Relaxed structures: CSi7

In CSi7, one Si atom in 28 (site 3 of 3) was replaced by P or As. All runs used one cell of 32 atoms, in which the atoms and the lattice relaxed.

P substituting for Si (site 3 of 3) in CSi7 (R3), 1 in 28, relaxed in PBEsol (GPAW):
32
Lattice="-4.4081 7.5605 0.0168 4.3807 7.5448 0.0361 4.3824 -2.5516 -7.499" pbc="T T T"
Si 5.259 5.775 -7.018
Si 2.403 7.567 -6.948
Si 5.395 9.173 -6.921
C 4.369 7.496 -6.665
Si -0.046 5.011 -6.643
Si 3.603 -0.476 -6.037
Si 2.151 4.689 -6.035
Si 2.9 10.865 -5.981
Si 2.417 2.548 -5.088
P 5.393 4.172 -5.089
Si 0.943 8.338 -5.075
C 4.407 2.524 -4.827
Si 4.377 7.511 -4.759
Si 2.184 -0.418 -4.193
Si 2.944 5.825 -4.156
Si 3.597 9.59 -4.158
Si 0.947 3.304 -3.198
Si 1.014 6.709 -3.193
Si 2.424 12.562 -3.129
C 0.012 5.027 -2.916
Si -0.022 10.061 -2.89
Si 3.542 4.556 -2.302
Si -1.4 8.307 -2.334
Si 2.193 9.829 -2.302
Si 1.072 1.64 -1.352
Si 2.425 7.645 -1.352
Si 0.881 13.368 -1.298
Si 0.003 5.024 -1.007
C 4.374 7.548 -1.034
Si -1.399 3.314 -0.403
Si 2.198 4.712 -0.402
Si -0.877 7.063 -0.433

As substituting for Si (site 3 of 3) in CSi7 (R3), 1 in 28, relaxed in PBEsol (GPAW):
32
Lattice="-4.3796 7.5901 -0.0133 4.4214 7.6143 0.0072 4.376 -2.5189 -7.509" pbc="T T T"
Si 5.329 5.956 -7.122
Si 2.429 7.682 -7.002
Si 5.426 9.311 -6.97
Si -0.01 5.063 -6.699
C 4.399 7.632 -6.716
Si 3.56 -0.473 -6.069
Si 2.184 4.726 -6.069
Si 3.04 10.93 -6.078
Si 2.402 2.582 -5.105
As 5.42 4.29 -5.113
Si 0.931 8.359 -5.124
C 4.35 2.459 -4.823
Si 4.409 7.594 -4.805
Si 2.18 -0.396 -4.195
Si 2.975 5.891 -4.2
Si 3.635 9.682 -4.2
Si 0.944 3.325 -3.212
Si 1.046 6.76 -3.219
Si 2.526 12.71 -3.136
C 0.055 5.074 -2.907
Si 0.001 10.119 -2.929
Si -1.348 8.344 -2.353
Si 2.231 9.936 -2.351
Si 3.576 4.613 -2.339
Si 1.085 1.651 -1.364
Si 2.479 7.752 -1.427
Si 0.937 13.459 -1.361
C 4.423 7.622 -1.079
Si 0.031 5.077 -0.997
Si -1.386 3.352 -0.412
Si 2.231 4.744 -0.434
Si -0.802 7.142 -0.431
